Magnetic moments of Cr4Al13As4 (F-43m)

The starting structure is that of Cr4Al13Si4 (F-43m), with Si replaced by As.

Method
VASP relaxed the atoms and the lattice in PBE, with PBE PAW potentials (Al, Cr_pv, As), a 520 eV cutoff, Gaussian smearing of 0.1 eV and 4×4×4 k-points along the computed cell's own vectors. The spins are collinear and spin–orbit coupling is left out, so no moment has an orbital part. An atom's moment is the part within a sphere round it, so the atoms' moments needn't add up to the cell's.

Computing times, on virtual CPUs of a shared Intel Xeon server
Method | k-points | Work | Runs | Total CPU time
PBE (VASP) | 4×4×4 | 1 cell of 21 atoms, relaxed | 4 | 58 min
A total includes any relaxation, mostly from another method's geometry, and further runs for band edges, spin states, other properties or references, whose cells and meshes can differ.

The PBE formation energy is against the pure elements, each relaxed by the same method, and has no fitted corrections. In a test on known compounds, such values lay typically 0.05 eV per atom from measured enthalpies, and over 0.18 in one case of ten. It doesn't show whether the crystal is stable against other compounds.

Structure
The crystal is cubic, F-43m (No. 216), with a = 11.048 Å. These and the sites are of the conventional cell, and the computed one has 21 atoms.

Element | Site | Position | Spin moment in PBE (μB)
Al | 4c | 1/4, 1/4, 1/4 | 0.00
Al | 24g | 0.0659, 1/4, 3/4 | 0.00
Al | 24f | 0, 0, 0.3193 | 0.00
Cr | 16e | 0.0931, 0.0931, 0.9069 | 0.00
As | 16e | 0.1228, 0.1228, 0.1228 | 0.00

Results
Net spin moment of the 21-atom cell: PBE gives 0.00 μB
Formation energy: PBE gives −0.100 eV/atom
Volume: PBE gives 16.05 Å³ per atom

In PBE the state given has no atom with a moment of 0.1 μB or more, and no gap or one of under 0.1 eV. Its spins started with sizes of 3 μB on Cr. The crystal was first relaxed from a start with parallel spins, and two other patterns of signs were then tried at that geometry. Both ended with much the same moments as the first. An order that wasn't tried may lie lower. The relaxation kept the symmetry of the atoms and their starting spins. Any distortions of under 0.02 Å were then averaged out.